Computed properties of InBiSe (P21/m)

This crystal was derived from AlBiSe (P21/m) by replacing Al by In.

We optimised the atoms and lattice with plane-wave r2SCAN+D3(BJ) in our DFT code, keeping the symmetry. We then ran v2-sregTM (VASP) on the result. For comparison we relaxed it with the hybrid HSE06+D3(BJ) (our DFT code) and rVV10 (our DFT code).

Computing times, on virtual CPUs of a shared AMD EPYC server
Method | k-points | One run
r2SCAN+D3(BJ) (our DFT code) | 7×10×6 | 2.8 min on 1 CPU
r2SCAN+D3(BJ) (VASP) | 7×10×6 | not given
rVV10 (our DFT code) | 7×10×6 | 83 s on 1 CPU
r2SCAN+rVV10 (our DFT code) | 7×10×6 | 1.8 min on 2 CPUs
v2-sregTM (VASP) | 7×10×6 | not given
HSE06+D3(BJ) (our DFT code) | 3×4×2 | 52 s on 1 CPU
One run is the wall time to compute the 6-atom cell from scratch, at fixed geometry with those k-points, plus any analysis of its bands, orbitals and charges, which differs between methods. Semilocal runs correct the energies, forces and stresses of HSE06+D3(BJ) (our DFT code) for a coarse k-mesh, and a single run's time leaves them out.

Spin-orbit coupling is left out of the properties listed below, though the crystal holds Bi. HSE06+D3(BJ) (our DFT code): In tests on layered crystals, this functional made a layer's own lattice about 1% too small, and put the layers about 3% too close. v2-sregTM is a simplified and regularised form of Tao and Mo's meta-GGA. v2-sregTM typically makes a semiconductor's gap 0.9 eV too narrow. The HSE06+D3(BJ) k-mesh is coarse, which can put its gap about 0.05 eV off.

Property | r2SCAN+D3(BJ) | HSE06+D3(BJ) | rVV10 | v2-sregTM
Band gap (eV) | 1.16 | 1.27 | 0.59 | 0.98
Formation energy (eV/atom) | −0.392 | −0.327 | −0.257 | n/a
Volume per atom (Å³) | 33.15 | 30.50 | 33.77 | n/a
Bulk modulus (GPa) | n/a | 23 | 19 | n/a
Harmonic-mean electron mass (m_e) | 0.138 | 0.116 | 0.146 | 0.129
Harmonic-mean hole mass (m_e) | 0.45 | 0.36 | 0.38 | 0.45
Shear modulus (GPa) | n/a | 12 | 7 | n/a
Highest TO phonon at Γ (cm⁻¹) | 209 | 219 | 191 | n/a

In r2SCAN+D3(BJ) the gap is indirect; the valence edge is mainly Bi p and Se p. The hybrid MN12-SX in the program VASP has no result, as it failed a test of convergence.

At 0 K, r2SCAN+D3(BJ) finds no imaginary vibration at the zone centre.

data_InBiSe
_symmetry_space_group_name_H-M 'P21/m'
_symmetry_Int_Tables_number 11
_cell_length_a 6.447
_cell_length_b 4.152
_cell_length_c 7.91
_cell_angle_alpha 90
_cell_angle_beta 110.02
_cell_angle_gamma 90
loop_
_atom_site_label
_atom_site_fract_x
_atom_site_fract_y
_atom_site_fract_z
In1 0.8506 0.25 0.3104
Se1 0.2759 0.25 0.5376
Bi1 0.1809 0.75 0.0618